Crystal record: BaSr3Au4Sn2 (C2)

This crystal was derived from Ba2Au2Sn (Immm) by replacing 75% of the Ba by Sr in an ordered pattern.

We optimised the atoms and lattice with plane-wave r2SCAN in our DFT code, keeping the symmetry. We then ran LDA (GPAW) on the result. For comparison we relaxed it with PBEsol (our DFT code) and the machine-learned potential SevenNet-l3i5.

Computing times, on virtual CPUs of a shared AMD EPYC server
Method | k-points | One run
r2SCAN (our DFT code) | 5×5×4 | 2.7 min on 1 CPU
PBEsol (our DFT code) | 5×5×4 | 1.7 min on 1 CPU
LDA (GPAW) | 5×5×4 | not given
SevenNet-l3i5 | n/a | under 1 s on 1 CPU
One run is the wall time to compute the 10-atom cell from scratch, at fixed geometry with those k-points, plus any analysis of its bands, orbitals and charges, which differs between methods.

The density of states is a broadened average over interpolated bands, and can be 20% or more from the value at the Fermi level itself.

data_BaSr3Au4Sn2
_symmetry_space_group_name_H-M 'C2'
_symmetry_Int_Tables_number 5
_cell_length_a 7.998
_cell_length_b 9.256
_cell_length_c 8.001
_cell_angle_alpha 90
_cell_angle_beta 107.57
_cell_angle_gamma 90
loop_
_atom_site_label
_atom_site_fract_x
_atom_site_fract_y
_atom_site_fract_z
Sn1 0.247 0.0031 0.2452
Sr1 0 0.2958 0
Sr2 0 0.7955 0.5
Sr3 0 0.7041 0
Ba1 0 0.2048 0.5
Au1 0.3551 0.4953 0.1365
Au2 0.1355 0.5015 0.3538

At 0 K, r2SCAN finds no imaginary vibration at the zone centre. Its r2SCAN energy of mixing from Ba2Au2Sn and Sr2Au2Sn in the Immm structure is +7 meV/atom.

Property | r2SCAN | PBEsol | SevenNet-l3i5 | LDA
Formation energy (eV/atom) | −0.802 | −0.736 | −0.751 | n/a
Volume per atom (Å³) | 28.23 | 27.21 | 29.45 | n/a
Bulk modulus (GPa) | n/a | 53 | 40 | n/a
Density of states within 0.4 eV of E_F (states/eV per atom) | 0.31 | 0.37 | n/a | 0.39
Shear modulus (GPa) | n/a | 22 | 12 | n/a
Debye temperature from elasticity (K) | n/a | 177 | 130 | n/a

It has no band gap in r2SCAN.